Relaxed structures: ZrTiSi2

Films of ZrTiSi2 with (010) faces were cut to different thicknesses. Each has the bulk's composition, and bare surfaces. Indices refer to the conventional cell of the ordered crystal (P21/m). The in-plane lattice was held at the bulk's, and all atoms relaxed.

The (010) surface of ZrTiSi2 (P21/m), 3.7 Å film, relaxed in PBE (GPAW):
8
Lattice="6.8078 0.0024 0 -0.1045 5.1801 0 0 0 14.8616" pbc="T T F"
Si 6.411 3.1 6.386
Si 3.167 4.624 6.378
Zr 2.15 1.978 6.501
Ti 5.601 0.607 6.875
Ti 1.102 4.576 7.987
Zr 4.553 3.204 8.361
Si 3.536 0.559 8.484
Si 0.292 2.082 8.475

The (010) surface of ZrTiSi2 (P21/m), 5.6 Å film, relaxed in PBE (GPAW):
12
Lattice="6.8078 0.0024 0 -0.1045 5.1801 0 0 0 16.7232" pbc="T T F"
Si 6.473 3.173 6.397
Si 3.052 4.62 6.394
Zr 2.145 1.998 6.539
Ti 5.599 0.57 6.773
Si 3.624 0.713 8.362
Si 0.25 1.886 8.362
Zr 4.544 3.24 8.362
Ti 1.079 4.583 8.362
Ti 5.599 0.57 9.95
Zr 2.145 1.998 10.184
Si 6.473 3.173 10.326
Si 3.052 4.62 10.329

The (010) surface of ZrTiSi2 (P21/m), 7.4 Å film, relaxed in PBE (GPAW):
16
Lattice="6.8078 0.0024 0 -0.1045 5.1801 0 0 0 18.5848" pbc="T T F"
Si 6.501 3.111 6.418
Si 3.079 4.63 6.414
Zr 2.173 1.985 6.586
Ti 5.632 0.547 6.746
Zr 4.564 3.242 8.322
Ti 1.124 4.538 8.291
Si 3.708 0.707 8.374
Si 0.231 1.822 8.386
Si 6.472 3.361 10.199
Si 2.996 4.475 10.211
Ti 5.579 0.645 10.294
Zr 2.14 1.94 10.263
Ti 1.071 4.635 11.839
Zr 4.53 3.197 11.998
Si 3.624 0.553 12.171
Si 0.202 2.072 12.167
